Relaxed structures from a DFT study of interstitial B in MoSe2 (P63/mmc)

They can include metastable forms and reference structures, such as a clean host or a free molecule. Learned potentials proposed many of the starting structures, and made any amorphous part.

A periodic cell (BMo18Se36, atomic moments summing to 0.9 μB), relaxed in r2SCAN+rVV10:
55
Lattice="9.916 0 0 4.958 8.5875 0 0 0 13.0926" pbc="T T T"
Se 11.514 6.593 1.506
Se 5.047 0.93 1.628
Se 1.797 0.986 1.601
Se 3.377 3.832 1.626
Se 6.674 3.806 1.61
Se 9.965 3.823 1.573
Se 8.353 6.63 1.558
Se 8.341 0.914 1.659
Se 5.008 6.716 1.672
Mo 3.406 1.917 3.274
Mo 6.682 1.894 3.273
Mo 10.037 2.011 3.275
Mo 5.027 4.768 3.274
Mo 8.323 4.754 3.274
Mo 11.579 4.768 3.274
Mo 12.972 7.448 3.274
Mo 6.849 7.596 3.274
Mo 9.964 7.558 3.273
B 4.852 8.403 3.281
Se 5.048 0.929 4.918
Se 8.341 0.913 4.889
Se 1.799 0.986 4.946
Se 3.377 3.831 4.922
Se 6.675 3.805 4.938
Se 5.008 6.715 4.875
Se 9.965 3.823 4.975
Se 8.353 6.63 4.989
Se 11.514 6.592 5.041
Se 3.318 1.895 8.161
Se 6.623 1.893 8.16
Se 9.927 1.891 8.163
Se 4.969 4.758 8.16
Se 8.272 4.756 8.164
Se 11.579 4.754 8.167
Se 6.619 7.62 8.163
Se 9.924 7.622 8.167
Se 13.231 7.617 8.164
Mo 1.672 0.945 9.82
Mo 4.976 0.946 9.82
Mo 8.28 0.942 9.82
Mo 3.325 3.805 9.82
Mo 6.627 3.805 9.82
Mo 9.931 3.803 9.82
Mo 4.974 6.668 9.82
Mo 8.278 6.669 9.82
Mo 11.585 6.668 9.82
Se 3.318 1.895 11.48
Se 6.623 1.893 11.48
Se 9.927 1.891 11.478
Se 4.969 4.758 11.48
Se 8.273 4.755 11.476
Se 11.579 4.753 11.472
Se 6.619 7.62 11.477
Se 9.924 7.62 11.475
Se 13.232 7.617 11.477

A periodic cell (BMo18Se36, charge +1), relaxed in HSE06:
55
Lattice="9.916 0 0 4.958 8.5875 0 0 0 13.0926" pbc="T T T"
Se 5.071 0.841 1.516
Se 8.22 0.927 1.603
Se 6.489 3.794 1.648
Se 9.706 3.889 1.589
Se 11.526 6.646 1.624
Se 4.894 6.667 1.63
Se 8.179 6.722 1.643
Se 1.624 1.02 1.693
Se 3.208 3.736 1.68
Mo 3.608 1.679 3.273
Mo 6.58 1.834 3.273
Mo 9.715 1.999 3.275
B 1.857 2.601 3.285
Mo 4.851 4.757 3.274
Mo 8.116 4.8 3.274
Mo 11.354 4.767 3.274
Mo 6.522 7.644 3.273
Mo 9.902 7.618 3.274
Mo 13.175 7.617 3.274
Se 8.219 0.925 4.945
Se 1.625 1.018 4.857
Se 3.209 3.734 4.868
Se 6.489 3.793 4.899
Se 11.526 6.646 4.924
Se 4.894 6.666 4.917
Se 8.179 6.722 4.904
Se 5.071 0.84 5.03
Se 9.704 3.889 4.96
Se 3.295 1.893 8.186
Se 6.599 1.897 8.188
Se 9.902 1.899 8.185
Se 4.939 4.757 8.184
Se 8.243 4.762 8.187
Se 11.554 4.755 8.185
Se 6.594 7.625 8.184
Se 9.902 7.615 8.189
Se 13.208 7.621 8.186
Mo 1.643 0.947 9.82
Mo 4.95 0.943 9.82
Mo 8.255 0.946 9.82
Mo 3.295 3.805 9.82
Mo 6.596 3.81 9.82
Mo 9.903 3.81 9.82
Mo 4.947 6.67 9.82
Mo 8.249 6.672 9.82
Mo 11.56 6.667 9.82
Se 3.294 1.893 11.455
Se 6.6 1.897 11.452
Se 9.903 1.898 11.454
Se 4.94 4.757 11.456
Se 8.243 4.761 11.454
Se 11.554 4.755 11.455
Se 6.594 7.625 11.456
Se 9.902 7.615 11.451
Se 13.208 7.62 11.453

A periodic cell (BMo18Se36, net moment 1 μB), relaxed in HSE06:
55
Lattice="9.916 0 0 4.958 8.5875 0 0 0 13.0926" pbc="T T T"
Se 5.026 0.859 1.528
Se 8.18 0.907 1.573
Se 9.769 3.855 1.634
Se 4.896 6.667 1.644
Se 8.196 6.7 1.643
Se 11.523 6.688 1.59
Se 1.609 0.997 1.695
Se 3.222 3.764 1.68
Se 6.517 3.785 1.653
Mo 3.55 1.714 3.273
Mo 6.565 1.824 3.273
Mo 9.671 1.87 3.275
B 1.75 2.682 3.281
Mo 4.874 4.753 3.274
Mo 8.142 4.786 3.273
Mo 11.445 4.876 3.275
Mo 6.538 7.634 3.275
Mo 9.904 7.624 3.274
Mo 13.148 7.628 3.274
Se 1.609 0.996 4.853
Se 3.222 3.762 4.868
Se 6.518 3.785 4.894
Se 9.768 3.855 4.915
Se 4.896 6.666 4.905
Se 8.197 6.699 4.905
Se 5.025 0.859 5.018
Se 8.179 0.906 4.976
Se 11.523 6.689 4.958
Se 3.295 1.893 8.185
Se 6.6 1.896 8.187
Se 9.904 1.897 8.184
Se 4.943 4.756 8.182
Se 8.248 4.758 8.183
Se 11.556 4.754 8.184
Se 6.596 7.621 8.182
Se 9.903 7.615 8.187
Se 13.21 7.62 8.185
Mo 1.644 0.945 9.82
Mo 4.95 0.942 9.82
Mo 8.257 0.944 9.82
Mo 3.296 3.805 9.82
Mo 6.599 3.808 9.82
Mo 9.905 3.808 9.82
Mo 4.95 6.668 9.82
Mo 8.252 6.669 9.82
Mo 11.561 6.666 9.82
Se 3.294 1.893 11.455
Se 6.6 1.895 11.455
Se 9.905 1.896 11.455
Se 4.944 4.756 11.458
Se 8.248 4.758 11.458
Se 11.556 4.754 11.457
Se 6.596 7.622 11.457
Se 9.904 7.615 11.453
Se 13.211 7.618 11.454

A periodic cell (BMo18Se36, charge -1), relaxed in HSE06:
55
Lattice="9.916 0 0 4.958 8.5875 0 0 0 13.0926" pbc="T T T"
Se 9.917 3.893 1.548
Se 8.329 6.642 1.544
Se 11.508 6.643 1.535
Se 4.964 0.944 1.639
Se 3.3 3.828 1.638
Se 6.625 3.826 1.629
Se 1.662 0.963 1.657
Se 8.273 0.961 1.668
Se 4.966 6.683 1.668
Mo 3.317 1.914 3.258
Mo 6.604 1.915 3.257
Mo 9.921 2.13 3.258
Mo 4.961 4.759 3.258
Mo 8.301 4.793 3.258
Mo 11.524 4.801 3.258
Mo 6.807 7.525 3.256
Mo 13.014 7.513 3.257
Mo 9.92 7.574 3.257
B 14.854 8.573 3.258
Se 8.273 0.959 4.847
Se 4.966 6.686 4.844
Se 4.965 0.943 4.875
Se 1.661 0.96 4.856
Se 3.299 3.827 4.879
Se 6.625 3.825 4.887
Se 9.918 3.893 4.969
Se 8.328 6.643 4.969
Se 11.509 6.644 4.98
Se 3.305 1.909 8.164
Se 6.611 1.908 8.164
Se 9.916 1.908 8.166
Se 4.958 4.772 8.164
Se 8.261 4.77 8.169
Se 11.571 4.771 8.168
Se 6.61 7.635 8.166
Se 9.917 7.636 8.169
Se 13.223 7.635 8.166
Mo 1.657 0.959 9.803
Mo 4.961 0.96 9.803
Mo 8.267 0.959 9.803
Mo 3.311 3.819 9.803
Mo 6.612 3.819 9.803
Mo 9.92 3.82 9.803
Mo 4.962 6.683 9.803
Mo 8.266 6.683 9.803
Mo 11.574 6.684 9.803
Se 3.305 1.909 11.442
Se 6.611 1.908 11.442
Se 9.917 1.908 11.441
Se 4.958 4.771 11.442
Se 8.261 4.77 11.437
Se 11.571 4.77 11.437
Se 6.61 7.634 11.44
Se 9.917 7.635 11.438
Se 13.223 7.634 11.441

A periodic cell (BMo18Se36, charge +3), relaxed in HSE06:
55
Lattice="9.916 0 0 4.958 8.5875 0 0 0 13.0926" pbc="T T T"
B 3.311 1.913 0.703
Se 1.61 0.929 1.444
Se 5.01 0.917 1.433
Se 3.3 3.885 1.429
Se 6.633 3.831 1.53
Se 9.891 3.833 1.527
Se 8.264 6.651 1.526
Se 8.264 0.963 1.567
Se 4.965 6.678 1.564
Se 11.56 6.676 1.551
Mo 3.305 1.909 3.138
Mo 6.592 1.937 3.164
Mo 9.93 1.94 3.167
Mo 4.975 4.74 3.164
Mo 11.539 4.741 3.166
Mo 8.258 4.766 3.184
Mo 6.646 7.628 3.167
Mo 9.875 7.621 3.167
Mo 13.213 7.627 3.19
Se 1.681 0.97 4.79
Se 4.937 0.965 4.787
Se 8.264 0.975 4.807
Se 3.305 3.796 4.787
Se 6.601 3.812 4.832
Se 9.921 3.815 4.836
Se 4.977 6.67 4.808
Se 8.263 6.683 4.838
Se 11.548 6.668 4.814
Se 6.589 1.894 8.283
Se 9.934 1.895 8.286
Se 4.936 4.76 8.282
Se 8.264 4.77 8.268
Se 11.587 4.764 8.283
Se 13.219 7.63 8.266
Se 6.609 7.652 8.286
Se 9.919 7.651 8.285
Se 3.305 1.907 8.368
Mo 8.267 0.958 9.908
Mo 6.609 3.817 9.902
Mo 9.927 3.818 9.906
Mo 4.962 6.681 9.908
Mo 8.269 6.689 9.908
Mo 11.573 6.682 9.909
Mo 1.638 0.945 9.97
Mo 4.983 0.941 9.97
Mo 3.307 3.847 9.969
Se 6.643 1.918 11.55
Se 8.262 4.768 11.527
Se 13.221 7.632 11.539
Se 3.308 1.911 11.631
Se 9.883 1.917 11.55
Se 4.984 4.792 11.551
Se 11.54 4.795 11.558
Se 6.603 7.597 11.552
Se 9.923 7.594 11.558

A periodic cell (BMo18Se36, charge +2, net moment 1 μB), relaxed in HSE06:
55
Lattice="9.916 0 0 4.958 8.5875 0 0 0 13.0926" pbc="T T T"
B 3.313 1.915 1.023
Se 1.606 0.927 1.518
Se 5.012 0.919 1.508
Se 3.302 3.886 1.504
Se 8.265 0.966 1.624
Se 6.631 3.829 1.592
Se 9.893 3.829 1.588
Se 4.969 6.677 1.622
Se 8.262 6.655 1.587
Se 11.558 6.675 1.613
Mo 6.599 1.938 3.24
Mo 9.922 1.942 3.242
Mo 4.98 4.745 3.239
Mo 11.536 4.744 3.24
Mo 8.259 4.767 3.245
Mo 6.644 7.62 3.243
Mo 9.875 7.617 3.242
Mo 13.214 7.628 3.244
Mo 3.307 1.912 3.276
Se 1.659 0.958 4.886
Se 4.958 0.953 4.886
Se 8.264 0.965 4.875
Se 3.304 3.82 4.884
Se 6.606 3.815 4.896
Se 9.917 3.818 4.9
Se 4.969 6.674 4.875
Se 8.264 6.678 4.902
Se 11.553 6.67 4.877
Se 3.305 1.907 8.224
Se 6.607 1.904 8.204
Se 9.919 1.904 8.204
Se 4.954 4.768 8.203
Se 8.263 4.77 8.202
Se 11.572 4.77 8.203
Se 6.609 7.636 8.204
Se 9.917 7.636 8.204
Se 13.22 7.631 8.201
Mo 4.97 0.95 9.85
Mo 8.267 0.957 9.838
Mo 3.308 3.83 9.849
Mo 6.612 3.818 9.836
Mo 9.923 3.818 9.836
Mo 4.962 6.682 9.838
Mo 8.267 6.685 9.837
Mo 11.572 6.681 9.839
Mo 1.648 0.952 9.85
Se 3.306 1.908 11.47
Se 6.621 1.91 11.474
Se 9.905 1.91 11.475
Se 4.966 4.777 11.475
Se 8.264 4.769 11.466
Se 11.56 4.777 11.477
Se 6.608 7.621 11.475
Se 9.917 7.621 11.477
Se 13.221 7.631 11.472

A periodic cell (BMo18Se36, charge +1), relaxed in DD-RSH-CAM:
55
Lattice="9.916 0 0 4.958 8.5875 0 0 0 13.0926" pbc="T T T"
Se 5.071 0.841 1.514
Se 8.221 0.927 1.601
Se 6.489 3.793 1.648
Se 9.705 3.889 1.587
Se 11.527 6.647 1.623
Se 4.894 6.667 1.629
Se 8.18 6.723 1.642
Se 1.624 1.02 1.691
Se 3.208 3.736 1.679
Mo 3.608 1.678 3.273
Mo 6.581 1.833 3.273
Mo 9.715 1.999 3.275
B 1.856 2.602 3.285
Mo 4.851 4.757 3.274
Mo 8.116 4.8 3.274
Mo 11.354 4.767 3.275
Mo 6.522 7.643 3.273
Mo 9.902 7.619 3.274
Mo 13.175 7.617 3.274
Se 8.22 0.925 4.947
Se 1.625 1.017 4.858
Se 3.21 3.734 4.87
Se 6.49 3.793 4.899
Se 11.526 6.647 4.925
Se 4.894 6.666 4.918
Se 8.18 6.722 4.905
Se 5.072 0.841 5.031
Se 9.704 3.89 4.962
Se 3.294 1.893 8.185
Se 6.599 1.897 8.187
Se 9.902 1.899 8.185
Se 4.939 4.757 8.183
Se 8.243 4.761 8.186
Se 11.554 4.755 8.184
Se 6.593 7.625 8.183
Se 9.902 7.615 8.188
Se 13.207 7.621 8.185
Mo 1.644 0.947 9.82
Mo 4.95 0.943 9.82
Mo 8.256 0.946 9.82
Mo 3.295 3.805 9.82
Mo 6.596 3.81 9.82
Mo 9.903 3.811 9.82
Mo 4.947 6.67 9.82
Mo 8.249 6.673 9.82
Mo 11.56 6.667 9.82
Se 3.294 1.892 11.456
Se 6.6 1.896 11.453
Se 9.903 1.898 11.455
Se 4.94 4.757 11.457
Se 8.243 4.761 11.454
Se 11.554 4.754 11.456
Se 6.593 7.625 11.456
Se 9.902 7.614 11.452
Se 13.208 7.619 11.454

A periodic cell (BMo18Se36, net moment 1 μB), relaxed in DD-RSH-CAM:
55
Lattice="9.916 0 0 4.958 8.5875 0 0 0 13.0926" pbc="T T T"
Se 5.026 0.86 1.527
Se 8.18 0.907 1.572
Se 9.769 3.855 1.633
Se 4.897 6.667 1.643
Se 8.197 6.7 1.642
Se 11.523 6.689 1.59
Se 1.609 0.997 1.694
Se 3.222 3.764 1.679
Se 6.517 3.785 1.652
Mo 3.55 1.714 3.273
Mo 6.565 1.824 3.273
Mo 9.671 1.87 3.275
B 1.75 2.682 3.281
Mo 4.873 4.753 3.274
Mo 8.142 4.786 3.273
Mo 11.445 4.876 3.275
Mo 6.538 7.634 3.275
Mo 9.904 7.624 3.274
Mo 13.148 7.628 3.274
Se 1.61 0.997 4.854
Se 3.223 3.762 4.869
Se 6.518 3.785 4.895
Se 9.768 3.855 4.915
Se 4.896 6.666 4.906
Se 8.197 6.699 4.905
Se 5.026 0.859 5.019
Se 8.179 0.906 4.976
Se 11.523 6.689 4.959
Se 3.295 1.893 8.184
Se 6.6 1.896 8.186
Se 9.904 1.897 8.184
Se 4.943 4.756 8.181
Se 8.247 4.758 8.182
Se 11.555 4.754 8.184
Se 6.596 7.621 8.182
Se 9.903 7.615 8.186
Se 13.21 7.62 8.184
Mo 1.644 0.945 9.82
Mo 4.951 0.942 9.82
Mo 8.257 0.945 9.82
Mo 3.296 3.805 9.82
Mo 6.6 3.808 9.82
Mo 9.905 3.809 9.82
Mo 4.95 6.668 9.82
Mo 8.252 6.669 9.82
Mo 11.561 6.666 9.82
Se 3.294 1.892 11.456
Se 6.6 1.895 11.456
Se 9.905 1.896 11.456
Se 4.943 4.756 11.459
Se 8.248 4.758 11.458
Se 11.556 4.754 11.457
Se 6.596 7.622 11.458
Se 9.903 7.615 11.454
Se 13.211 7.618 11.454

A periodic cell (BMo18Se36, charge -1), relaxed in DD-RSH-CAM:
55
Lattice="9.916 0 0 4.958 8.5875 0 0 0 13.0926" pbc="T T T"
Se 9.917 3.894 1.546
Se 8.329 6.642 1.543
Se 11.509 6.643 1.533
Se 4.964 0.943 1.639
Se 3.299 3.828 1.638
Se 6.625 3.826 1.628
Se 1.662 0.963 1.656
Se 8.273 0.961 1.667
Se 4.966 6.683 1.668
Mo 3.316 1.913 3.258
Mo 6.604 1.915 3.257
Mo 9.921 2.131 3.258
Mo 4.961 4.759 3.258
Mo 8.302 4.793 3.258
Mo 11.523 4.802 3.258
Mo 6.808 7.525 3.256
Mo 13.013 7.512 3.257
Mo 9.92 7.573 3.257
B 14.853 8.573 3.258
Se 8.273 0.96 4.847
Se 4.966 6.686 4.845
Se 4.965 0.943 4.876
Se 1.661 0.96 4.857
Se 3.299 3.827 4.879
Se 6.626 3.825 4.888
Se 9.918 3.894 4.97
Se 8.328 6.643 4.97
Se 11.509 6.644 4.982
Se 3.305 1.908 8.163
Se 6.611 1.908 8.163
Se 9.916 1.907 8.165
Se 4.958 4.772 8.163
Se 8.261 4.77 8.168
Se 11.571 4.771 8.167
Se 6.61 7.635 8.165
Se 9.917 7.636 8.169
Se 13.223 7.635 8.165
Mo 1.657 0.959 9.803
Mo 4.961 0.96 9.803
Mo 8.267 0.959 9.803
Mo 3.311 3.819 9.803
Mo 6.612 3.819 9.803
Mo 9.92 3.82 9.803
Mo 4.962 6.683 9.803
Mo 8.266 6.683 9.803
Mo 11.575 6.684 9.803
Se 3.305 1.908 11.443
Se 6.611 1.908 11.443
Se 9.916 1.908 11.441
Se 4.958 4.771 11.443
Se 8.261 4.77 11.438
Se 11.571 4.77 11.438
Se 6.61 7.634 11.441
Se 9.917 7.635 11.439
Se 13.223 7.634 11.441

A periodic cell (BMo18Se36, charge +3), relaxed in DD-RSH-CAM:
55
Lattice="9.916 0 0 4.958 8.5875 0 0 0 13.0926" pbc="T T T"
B 3.311 1.913 0.703
Se 1.608 0.928 1.444
Se 5.012 0.916 1.432
Se 3.3 3.887 1.428
Se 6.634 3.831 1.53
Se 9.891 3.833 1.526
Se 8.264 6.651 1.524
Se 8.265 0.963 1.568
Se 4.966 6.678 1.564
Se 11.56 6.677 1.55
Mo 3.305 1.909 3.138
Mo 6.592 1.938 3.165
Mo 9.931 1.941 3.168
Mo 4.975 4.74 3.164
Mo 11.539 4.741 3.167
Mo 8.257 4.766 3.184
Mo 6.647 7.628 3.168
Mo 9.874 7.621 3.168
Mo 13.212 7.626 3.19
Se 1.682 0.97 4.791
Se 4.937 0.965 4.788
Se 8.265 0.975 4.808
Se 3.305 3.796 4.788
Se 6.601 3.813 4.834
Se 9.921 3.815 4.838
Se 4.977 6.67 4.809
Se 8.264 6.683 4.84
Se 11.548 6.668 4.816
Se 6.589 1.893 8.282
Se 9.934 1.895 8.285
Se 4.936 4.76 8.28
Se 8.263 4.77 8.267
Se 11.587 4.765 8.282
Se 13.219 7.63 8.264
Se 6.609 7.652 8.285
Se 9.919 7.651 8.283
Se 3.304 1.906 8.367
Mo 8.267 0.957 9.908
Mo 6.609 3.817 9.901
Mo 9.928 3.818 9.906
Mo 4.962 6.682 9.908
Mo 8.269 6.689 9.907
Mo 11.574 6.683 9.908
Mo 1.638 0.945 9.971
Mo 4.983 0.94 9.97
Mo 3.307 3.847 9.968
Se 6.643 1.918 11.55
Se 8.262 4.768 11.528
Se 13.221 7.631 11.54
Se 3.308 1.911 11.628
Se 9.882 1.917 11.55
Se 4.984 4.792 11.551
Se 11.54 4.795 11.558
Se 6.603 7.597 11.553
Se 9.923 7.594 11.559

A periodic cell (BMo18Se36, charge +2, net moment 1 μB), relaxed in DD-RSH-CAM:
55
Lattice="9.916 0 0 4.958 8.5875 0 0 0 13.0926" pbc="T T T"
B 3.314 1.916 1.015
Se 1.603 0.926 1.524
Se 5.016 0.916 1.512
Se 3.301 3.891 1.509
Se 8.265 0.966 1.624
Se 6.633 3.83 1.589
Se 9.893 3.83 1.586
Se 4.969 6.677 1.622
Se 8.262 6.655 1.585
Se 11.556 6.675 1.611
Mo 6.597 1.938 3.239
Mo 9.925 1.941 3.242
Mo 4.979 4.743 3.238
Mo 11.537 4.742 3.241
Mo 8.259 4.768 3.245
Mo 6.645 7.623 3.243
Mo 9.875 7.619 3.243
Mo 13.213 7.627 3.245
Mo 3.307 1.911 3.271
Se 1.66 0.958 4.886
Se 4.958 0.954 4.886
Se 8.264 0.965 4.875
Se 3.305 3.82 4.884
Se 6.606 3.815 4.898
Se 9.916 3.817 4.902
Se 4.969 6.674 4.875
Se 8.263 6.677 4.904
Se 11.552 6.67 4.878
Se 3.304 1.906 8.224
Se 6.607 1.904 8.203
Se 9.92 1.904 8.203
Se 4.954 4.768 8.202
Se 8.263 4.77 8.203
Se 11.571 4.77 8.202
Se 6.609 7.636 8.203
Se 9.917 7.635 8.203
Se 13.219 7.63 8.201
Mo 8.268 0.956 9.838
Mo 3.307 3.833 9.849
Mo 6.612 3.818 9.836
Mo 9.924 3.817 9.837
Mo 4.962 6.682 9.838
Mo 8.267 6.686 9.838
Mo 11.572 6.682 9.839
Mo 4.972 0.949 9.85
Mo 1.647 0.951 9.851
Se 3.307 1.909 11.462
Se 6.623 1.91 11.475
Se 9.904 1.909 11.476
Se 4.966 4.778 11.476
Se 8.263 4.769 11.465
Se 11.559 4.778 11.479
Se 6.606 7.62 11.477
Se 9.918 7.619 11.479
Se 13.221 7.631 11.472

A periodic cell (BMo18Se36, charge -1), relaxed in HSE06:
55
Lattice="9.916 0 0 4.958 8.5875 0 0 0 13.0926" pbc="T T T"
Se 5.026 0.913 1.54
Se 8.206 0.922 1.54
Se 11.567 6.756 1.546
Se 6.603 3.806 1.639
Se 4.945 6.687 1.637
Se 8.27 6.692 1.628
Se 1.656 0.959 1.668
Se 3.292 3.815 1.664
Se 9.906 3.832 1.661
Mo 3.506 1.788 3.256
Mo 6.607 1.85 3.256
Mo 9.715 1.802 3.257
B 1.664 2.849 3.258
Mo 4.95 4.774 3.257
Mo 8.238 4.78 3.256
Mo 11.556 4.992 3.259
Mo 6.599 7.621 3.258
Mo 9.947 7.654 3.257
Mo 13.17 7.661 3.258
Se 1.656 0.96 4.845
Se 3.293 3.814 4.851
Se 6.604 3.806 4.875
Se 9.906 3.83 4.854
Se 4.944 6.686 4.879
Se 8.27 6.691 4.887
Se 5.026 0.914 4.974
Se 8.207 0.922 4.974
Se 11.567 6.756 4.97
Se 3.303 1.909 8.165
Se 6.61 1.911 8.168
Se 9.915 1.909 8.166
Se 4.955 4.771 8.164
Se 8.261 4.771 8.165
Se 11.567 4.77 8.166
Se 6.608 7.634 8.165
Se 9.912 7.633 8.168
Se 13.221 7.634 8.167
Mo 1.658 0.958 9.803
Mo 4.962 0.959 9.803
Mo 8.269 0.959 9.803
Mo 3.31 3.821 9.803
Mo 6.614 3.822 9.803
Mo 9.921 3.821 9.803
Mo 4.963 6.681 9.803
Mo 8.266 6.682 9.803
Mo 11.574 6.683 9.803
Se 3.303 1.909 11.441
Se 6.61 1.91 11.44
Se 9.916 1.909 11.441
Se 4.956 4.771 11.443
Se 8.261 4.771 11.442
Se 11.567 4.77 11.441
Se 6.608 7.634 11.441
Se 9.912 7.632 11.438
Se 13.222 7.633 11.438

A periodic cell (BMo18Se36, net moment 1 μB), relaxed in DD-RSH-CAM:
55
Lattice="9.916 0 0 4.958 8.5875 0 0 0 13.0926" pbc="T T T"
Se 11.509 6.59 1.528
Se 1.797 0.986 1.629
Se 3.375 3.833 1.65
Se 6.673 3.806 1.631
Se 9.962 3.827 1.593
Se 8.355 6.627 1.579
Se 5.049 0.927 1.651
Se 8.344 0.911 1.682
Se 5.007 6.718 1.694
Mo 3.408 1.918 3.274
Mo 6.683 1.893 3.273
Mo 10.037 2.012 3.275
Mo 5.026 4.769 3.274
Mo 8.317 4.751 3.274
Mo 11.575 4.768 3.274
Mo 12.976 7.448 3.274
Mo 6.847 7.596 3.274
Mo 9.962 7.554 3.273
B 14.767 8.405 3.281
Se 5.049 0.926 4.895
Se 8.344 0.91 4.867
Se 1.798 0.985 4.919
Se 3.375 3.833 4.898
Se 6.674 3.805 4.917
Se 5.007 6.717 4.854
Se 9.963 3.828 4.955
Se 8.356 6.627 4.968
Se 11.509 6.589 5.019
Se 3.318 1.895 8.182
Se 6.623 1.893 8.182
Se 9.927 1.892 8.184
Se 4.969 4.758 8.181
Se 8.273 4.755 8.185
Se 11.58 4.754 8.186
Se 6.621 7.621 8.184
Se 9.926 7.621 8.187
Se 13.231 7.618 8.185
Mo 1.673 0.946 9.82
Mo 4.977 0.946 9.82
Mo 8.281 0.944 9.82
Mo 3.326 3.806 9.82
Mo 6.628 3.807 9.82
Mo 9.934 3.804 9.82
Mo 4.976 6.67 9.82
Mo 8.279 6.669 9.82
Mo 11.586 6.668 9.82
Se 3.319 1.895 11.458
Se 6.623 1.893 11.458
Se 9.927 1.892 11.457
Se 4.97 4.759 11.458
Se 8.273 4.755 11.455
Se 11.58 4.753 11.453
Se 6.62 7.62 11.456
Se 9.926 7.62 11.454
Se 13.231 7.618 11.456

A periodic cell (BMo18Se36, charge -1), relaxed in r2SCAN+rVV10:
55
Lattice="9.916 0 0 4.958 8.5875 0 0 0 13.0926" pbc="T T T"
Se 5.023 0.917 1.515
Se 8.21 0.926 1.516
Se 11.567 6.752 1.523
Se 1.655 0.957 1.643
Se 3.296 3.817 1.637
Se 6.603 3.808 1.616
Se 9.903 3.833 1.633
Se 4.945 6.686 1.616
Se 8.268 6.692 1.604
Mo 3.512 1.787 3.256
Mo 6.609 1.849 3.256
Mo 9.713 1.801 3.257
B 1.666 2.847 3.258
Mo 4.95 4.773 3.258
Mo 8.243 4.779 3.256
Mo 11.56 4.994 3.258
Mo 6.6 7.624 3.259
Mo 9.949 7.656 3.257
Mo 13.17 7.664 3.258
Se 1.655 0.96 4.87
Se 3.295 3.816 4.878
Se 6.605 3.808 4.897
Se 9.905 3.831 4.879
Se 4.945 6.686 4.902
Se 8.269 6.69 4.91
Se 5.023 0.917 4.997
Se 8.211 0.926 4.996
Se 11.567 6.752 4.991
Se 3.301 1.909 8.143
Se 6.609 1.911 8.148
Se 9.915 1.909 8.144
Se 4.955 4.771 8.141
Se 8.262 4.77 8.143
Se 11.564 4.77 8.145
Se 6.607 7.633 8.143
Se 9.911 7.63 8.149
Se 13.221 7.633 8.148
Mo 1.657 0.958 9.803
Mo 4.96 0.959 9.803
Mo 8.269 0.959 9.803
Mo 3.309 3.821 9.803
Mo 6.613 3.822 9.803
Mo 9.919 3.821 9.804
Mo 4.963 6.68 9.804
Mo 8.264 6.681 9.803
Mo 11.572 6.681 9.804
Se 3.301 1.909 11.463
Se 6.609 1.909 11.46
Se 9.915 1.909 11.462
Se 4.955 4.769 11.466
Se 8.261 4.77 11.465
Se 11.566 4.77 11.463
Se 6.608 7.633 11.464
Se 9.911 7.632 11.458
Se 13.222 7.633 11.458
